Tetragonal Rb2CaV4O12 from first principles

The starting structure is that of K2SrP4O12 (I-4), with P replaced by V, Sr replaced by Ca, and K replaced by Rb.

VASP relaxed the atoms and the lattice in PBE+U, with PBE PAW potentials (O, Ca_pv, V_pv, Rb_sv), a 520 eV cutoff, Gaussian smearing of 0.05 eV, U = 3.25 eV on V d and 4×4×4 k-points along the computed cell's own vectors. r2SCAN was run once at that geometry, with no U, from the same starting spins. The spins are collinear and spin–orbit coupling is left out, so no moment has an orbital part. An atom's moment is the part within a sphere round it, so the atoms' moments needn't add up to the cell's.

Computing times, on virtual CPUs of a shared server
Method | k-points | Work | Runs | Total CPU time
PBE+U (VASP) | 4×4×4 | 1 cell of 19 atoms, relaxed | 4 | 3 h
r2SCAN (VASP) | 4×4×4 | 1 cell of 19 atoms, fixed geometry | 1 | 69 min
A total includes any relaxation, mostly from another method's geometry, and further runs for band edges, spin states, other properties or references, whose cells and meshes can differ.

A machine-learned potential finds that the relaxed structure, once disturbed, distorts and gains about 7 meV per atom or more. The PBE+U formation energy is against the pure elements, each relaxed by the same method but with no U on V. It includes the fitted corrections of Wang et al. (2021) that the Materials Project uses: −0.687 eV for each O and −1.700 eV for each V. In a test on known compounds, such values lay typically 0.05 eV per atom from measured enthalpies, and over 0.18 in one case of ten. It doesn't show whether the crystal is stable against other compounds.

The crystal is tetragonal, I-4 (No. 82), with a = 8.145 Å, c = 10.817 Å. These and the sites are of the conventional cell, and the computed one has 19 atoms.

Element | Site | Position | Spin moment in PBE+U (μB) | Spin moment in r2SCAN (μB)
O | 8g | 0.0362, 0.7974, 0.0787 | 0.00 | 0.00
O | 8g | 0.2638, 0.1213, 0.4757 | 0.00 | 0.00
O | 8g | 0.2923, 0.1521, 0.1644 | 0.00 | 0.00
Ca | 2d | 1/2, 0, 1/4 | 0.00 | 0.00
V | 8g | 0.1819, 0.1991, 0.0357 | 0.00 | 0.00
Rb | 4e | 0, 0, 0.3219 | 0.00 | 0.00

Net spin moment of the 19-atom cell: PBE+U gives 0.00 μB, r2SCAN gives 0.01 μB
Formation energy: PBE+U gives −2.536 eV/atom
Volume: PBE+U gives 18.89 Å³ per atom

In PBE+U the state given has no atom with a moment of 0.1 μB or more, and a gap at the computed k-points. Its spins started with sizes of 3 μB on V. The crystal was first relaxed from a start with parallel spins, and two other patterns of signs were then tried at that geometry. Both ended with much the same moments as the first. An order that wasn't tried may lie lower. The relaxation kept the symmetry of the atoms and their starting spins. Any distortions of under 0.02 Å were then averaged out.